Computed properties of Cu8S5Se3 (P3m1)

This crystal was modelled from Zn8S5Se3 (P3m1; itself made from ZnS by substitution) by replacing Zn by Cu.

Method
Structure relaxed by PBEsol in the program VASP. Relaxed separately: the machine-learned potential PET-OMat-S.

Computing times, on virtual CPUs of a shared server
Method | k-points | One run
PBEsol (VASP) | 10×10×1 | 4.9 min on 2 CPUs
PET-OMat-S | n/a | under 1 s on 1 CPU
One run is the wall time to compute the 16-atom cell from scratch, at fixed geometry with those k-points, plus any analysis of its bands, orbitals and charges, which differs between methods.

The density of states is a broadened average over interpolated bands, and can be 20% or more from the value at the Fermi level itself. The formation energy's elemental references include the S8 molecule.

Properties
Formation energy (eV/atom): PBEsol gives −0.167, PET-OMat-S gives −0.163
Volume per atom (Å³): PBEsol gives 17.90, PET-OMat-S gives 18.71
Bulk modulus (GPa): PET-OMat-S gives 79
Density of states within 0.4 eV of E_F (states/eV per atom): PBEsol gives 0.76

It has no band gap in PBEsol, and the states at the Fermi level are mainly Cu d and S p.

Stability
At 0 K, PET-OMat-S finds no imaginary vibration in a supercell of 64 atoms.

Structure
The crystal is trigonal (P3m1). Its primitive cell in extended XYZ format, in Å:
16
Lattice="3.6748 0 0 -1.8374 3.1825 0 0 0 24.4953" pbc="T T T"
S 0 2.122 14.683
S 0 0 8.478
S 1.837 1.061 20.561
S 0 0 17.609
S 0 2.122 2.265
Cu 1.837 1.061 18.317
Cu 1.837 1.061 2.923
Cu 0 2.122 0.068
Cu 0 0 21.234
Cu 0 0 6.275
Cu 1.837 1.061 9.159
Cu 0 2.122 12.494
Cu 0 0 15.387
Se 0 0 23.59
Se 1.837 1.061 5.283
Se 1.837 1.061 11.522